Computed properties of KClF2 (P63/mmc)

This crystal was derived from NaClF2 (P63/mmc) by replacing Na by K.

VASP relaxed the cell in HSE06, with PBE PAW potentials (F, Cl, K_sv), a 520 eV cutoff, Gaussian smearing of 0.02 eV, 25% exact exchange screened at 0.2 1/Å, and energies, forces and stresses corrected to twice the k-points along each axis by r2SCAN's change. That geometry also served for G0W0@PBE (VASP). A copy was also relaxed with r2SCAN (VASP).

Computing times, on virtual CPUs of a shared Intel Xeon server
Method | k-points | One run
HSE06 (VASP) | 5×5×2 | 6.9 min on 6 CPUs
r2SCAN (VASP) | 7×7×2 | 4.4 min on 1 CPU
mBJ (VASP) | 7×7×2 | 4 min on 1 CPU
DD-r2SCANH (VASP) | 4×4×1 | 3.3 min on 1 CPU
G0W0@PBE (VASP) | 4×4×1 | 16 min on 16 CPUs
evGW0@PBEsol (VASP) | 4×4×1 | 11 min on 16 CPUs
G0W0+BSE (VASP) | 6×6×2 | 13 min on 16 CPUs
One run is the wall time to compute the 8-atom cell from scratch, at fixed geometry with those k-points, plus any analysis of its bands, orbitals and charges, which differs between methods. One run of DD-r2SCANH (VASP) leaves out the run for its permittivity. Semilocal runs correct the energies, forces and stresses of HSE06 (VASP) for a coarse k-mesh, and a single run's time leaves them out. The time of a method with +BSE in its name includes its semilocal bands and screening, but not the run whose gap it borrows.

The G0W0@PBE gap is rough, as its basis and k-mesh aren't fully converged.

data_KClF2
_symmetry_space_group_name_H-M 'P63/mmc'
_symmetry_Int_Tables_number 194
_cell_length_a 4.317
_cell_length_b 4.317
_cell_length_c 11.581
_cell_angle_alpha 90
_cell_angle_beta 90
_cell_angle_gamma 120
loop_
_atom_site_label
_atom_site_fract_x
_atom_site_fract_y
_atom_site_fract_z
F1 0.3333 0.6667 0.0904
K1 0 0 0
Cl1 0.3333 0.6667 0.25

Property | HSE06 | G0W0@PBE | r2SCAN
Band gap (eV) | 5.27 | 7.82 | 3.72
Formation energy (eV/atom) | −1.707 | n/a | −1.825
Volume per atom (Å³) | 23.36 | n/a | 22.68
Harmonic-mean electron mass (m_e) | n/a | n/a | 1.327

In HSE06 the gap is direct; the valence edge is mainly Cl p and F p; the conduction edge is mainly Cl p and F p. The self-consistent evGW0@PBEsol in the program VASP gives a band gap of 8.36 eV. mBJ in the program VASP disagrees on the harmonic-mean electron mass, giving 2.886 m_e. Local-orbital LDA in the program SIESTA disagrees on the volume per atom, giving 20.14 Å³. Excitons were added by the Bethe-Salpeter equation (G0W0+BSE, in VASP), on r2SCAN bands moved rigidly to the gap of G0W0@PBE. In tests, such excitons' binding energies lay 10 to 90% above those of published calculations. The ions are held still. In a polar crystal their screening weakens the real binding, at times severalfold if it is well under 1 eV. The equation's k-mesh and limited bands can put its refractive index 5% off, or 10% near the absorption edge. Too narrow a borrowed gap puts the excitons too low by as much, and an index too high. In G0W0+BSE, the lowest direct exciton's binding energy is 4.71 eV, the lowest bright exciton's energy is 5.59 eV and the mean refractive index at 589 nm is 1.44. The binding energy counts from the smallest direct gap, and that exciton is dark or weak.

At 0 K, PBEsol in the program VASP finds almost no stiffness against one strain.